Relaxed structures: RuPtGa2

In RuPtGa2, every Pt atom was replaced by Co or Rh. Each began in the structure of RuPtGa2, and the atoms and the lattice relaxed within its symmetry.

RuPtGa2 (P4/mmm), relaxed in vdW-DF3-opt1 (Quantum ESPRESSO):
{"group": "P4/mmm", "cell": {"a": 4.203, "c": 3.176}, "sites": [["Ga", "2e", 0, 0.5, 0.5], ["Pt", "1c", 0.5, 0.5, 0], ["Ru", "1a", 0, 0, 0]]}

RuPtGa2 (P4/mmm), relaxed in LDA (GPAW):
{"group": "P4/mmm", "cell": {"a": 4.155, "c": 3.15}, "sites": [["Ga", "2e", 0, 0.5, 0.5], ["Pt", "1c", 0.5, 0.5, 0], ["Ru", "1a", 0, 0, 0]]}

RuPtGa2 (P4/mmm), relaxed in r2SCAN+rVV10 (VASP):
{"group": "P4/mmm", "cell": {"a": 4.189, "c": 3.172}, "sites": [["Ga", "2e", 0, 0.5, 0.5], ["Pt", "1c", 0.5, 0.5, 0], ["Ru", "1a", 0, 0, 0]]}

RuPtGa2 (P4/mmm), relaxed in HSE06 (our DFT code):
{"group": "P4/mmm", "cell": {"a": 4.198, "c": 3.164}, "sites": [["Ga", "2e", 0, 0.5, 0.5], ["Pt", "1c", 0.5, 0.5, 0], ["Ru", "1a", 0, 0, 0]]}

RuCoGa2 (P4/mmm), relaxed in r2SCAN (our DFT code):
{"group": "P4/mmm", "cell": {"a": 4.116, "c": 2.975}, "sites": [["Co", "1c", 0.5, 0.5, 0], ["Ga", "2e", 0, 0.5, 0.5], ["Ru", "1a", 0, 0, 0]]}

RuCoGa2 (P4/mmm), relaxed in PBEsol (our DFT code):
{"group": "P4/mmm", "cell": {"a": 4.105, "c": 2.969}, "sites": [["Co", "1c", 0.5, 0.5, 0], ["Ga", "2e", 0, 0.5, 0.5], ["Ru", "1a", 0, 0, 0]]}

RuCoGa2 (P4/mmm), relaxed in LDA (GPAW):
{"group": "P4/mmm", "cell": {"a": 4.076, "c": 2.951}, "sites": [["Co", "1c", 0.5, 0.5, 0], ["Ga", "2e", 0, 0.5, 0.5], ["Ru", "1a", 0, 0, 0]]}

RuCoGa2 (P4/mmm), relaxed in r2SCAN+rVV10 (VASP):
{"group": "P4/mmm", "cell": {"a": 4.108, "c": 2.969}, "sites": [["Co", "1c", 0.5, 0.5, 0], ["Ga", "2e", 0, 0.5, 0.5], ["Ru", "1a", 0, 0, 0]]}

RuCoGa2 (P4/mmm), relaxed in HSE06 (our DFT code):
{"group": "P4/mmm", "cell": {"a": 4.112, "c": 2.968}, "sites": [["Co", "1c", 0.5, 0.5, 0], ["Ga", "2e", 0, 0.5, 0.5], ["Ru", "1a", 0, 0, 0]]}

RuRhGa2 (P4/mmm), relaxed in vdW-DF3-opt1 (Quantum ESPRESSO):
{"group": "P4/mmm", "cell": {"a": 4.227, "c": 3.014}, "sites": [["Ga", "2e", 0, 0.5, 0.5], ["Rh", "1c", 0.5, 0.5, 0], ["Ru", "1a", 0, 0, 0]]}

RuRhGa2 (P4/mmm), relaxed in r2SCAN+rVV10 (VASP):
{"group": "P4/mmm", "cell": {"a": 4.217, "c": 3.008}, "sites": [["Ga", "2e", 0, 0.5, 0.5], ["Rh", "1c", 0.5, 0.5, 0], ["Ru", "1a", 0, 0, 0]]}

RuRhGa2 (P4/mmm), relaxed in HSE06 (our DFT code):
{"group": "P4/mmm", "cell": {"a": 4.22, "c": 3.005}, "sites": [["Ga", "2e", 0, 0.5, 0.5], ["Rh", "1c", 0.5, 0.5, 0], ["Ru", "1a", 0, 0, 0]]}

RuCoGa2 (P4/mmm), held on the lattice of RuPtGa2, spin-polarized, relaxed in r2SCAN (our DFT code):
{"group": "P4/mmm", "cell": {"a": 4.195, "c": 3.182}, "sites": [["Co", "1c", 0.5, 0.5, 0], ["Ga", "2e", 0, 0.5, 0.5], ["Ru", "1a", 0, 0, 0]]}

RuCoGa2 (P4/mmm), held on the lattice of RuPtGa2, spin-polarized, relaxed in PBEsol (our DFT code):
{"group": "P4/mmm", "cell": {"a": 4.182, "c": 3.174}, "sites": [["Co", "1c", 0.5, 0.5, 0], ["Ga", "2e", 0, 0.5, 0.5], ["Ru", "1a", 0, 0, 0]]}

RuCoGa2 (P4/mmm), held on the lattice of RuPtGa2, spin-polarized, relaxed in r2SCAN+rVV10 (VASP):
{"group": "P4/mmm", "cell": {"a": 4.189, "c": 3.172}, "sites": [["Co", "1c", 0.5, 0.5, 0], ["Ga", "2e", 0, 0.5, 0.5], ["Ru", "1a", 0, 0, 0]]}

RuCoGa2 (P4/mmm), held on the lattice of RuPtGa2, spin-polarized, relaxed in LDA (SIESTA):
{"group": "P4/mmm", "cell": {"a": 4.15, "c": 3.166}, "sites": [["Co", "1c", 0.5, 0.5, 0], ["Ga", "2e", 0, 0.5, 0.5], ["Ru", "1a", 0, 0, 0]]}
